Relaxed structures: GeO2

In GeO2, every O atom was replaced by S, Se or Te. Each began in the structure of GeO2, and the atoms and the lattice relaxed within its symmetry.

GeO2 (P41212), relaxed in HSE06 (VASP):
{"group": "P4_12_12", "cell": {"a": 5.094, "c": 7.221}, "sites": [["Ge", "4a", 0.1838, 0.1838, 0], ["O", "8b", 0.1466, 0.7697, 0.4494]]}

GeO2 (P41212), relaxed in r2SCAN-L (VASP):
{"group": "P4_12_12", "cell": {"a": 4.91, "c": 7.123}, "sites": [["Ge", "4a", 0.169, 0.169, 0], ["O", "8b", 0.1804, 0.7758, 0.4615]]}

GeS2 (P41212), relaxed in HSE06 (VASP):
{"group": "P4_12_12", "cell": {"a": 5.933, "c": 8.277}, "sites": [["Ge", "4a", 0.172, 0.172, 0], ["S", "8b", 0.2041, 0.7851, 0.4872]]}

GeS2 (P41212), relaxed in PBEsol (VASP):
{"group": "P4_12_12", "cell": {"a": 5.835, "c": 8.102}, "sites": [["Ge", "4a", 0.1641, 0.1641, 0], ["S", "8b", 0.2111, 0.7805, 0.0062]]}

GeS2 (P41212), relaxed in r2SCAN-L (VASP):
{"group": "P4_12_12", "cell": {"a": 5.897, "c": 8.172}, "sites": [["Ge", "4a", 0.1659, 0.1659, 0], ["S", "8b", 0.2133, 0.786, 0.0082]]}

GeSe2 (P41212), relaxed in HSE06 (VASP):
{"group": "P4_12_12", "cell": {"a": 6.247, "c": 8.705}, "sites": [["Ge", "4a", 0.1688, 0.1688, 0], ["Se", "8b", 0.2123, 0.7877, 0.0089]]}

GeSe2 (P41212), relaxed in PBEsol (VASP):
{"group": "P4_12_12", "cell": {"a": 6.124, "c": 8.4}, "sites": [["Ge", "4a", 0.1558, 0.1558, 0], ["Se", "8b", 0.2059, 0.7656, 0.9996]]}

GeSe2 (P41212), relaxed in r2SCAN-L (VASP):
{"group": "P4_12_12", "cell": {"a": 6.228, "c": 8.629}, "sites": [["Ge", "4a", 0.1676, 0.1676, 0], ["Se", "8b", 0.2115, 0.7822, 0.0039]]}

GeTe2 (P41212), relaxed in HSE06 (VASP):
{"group": "P4_12_12", "cell": {"a": 6.674, "c": 9.483}, "sites": [["Ge", "4a", 0.1592, 0.1592, 0], ["Te", "8b", 0.2105, 0.7693, 0.0059]]}

GeTe2 (P41212), relaxed in PBEsol (VASP):
{"group": "P4_12_12", "cell": {"a": 6.469, "c": 9.043}, "sites": [["Ge", "4a", 0.1393, 0.1393, 0], ["Te", "8b", 0.2039, 0.7354, 0.9923]]}

GeTe2 (P41212), relaxed in r2SCAN-L (VASP):
{"group": "P4_12_12", "cell": {"a": 6.66, "c": 9.406}, "sites": [["Ge", "4a", 0.153, 0.153, 0], ["Te", "8b", 0.2101, 0.7604, 0.0022]]}
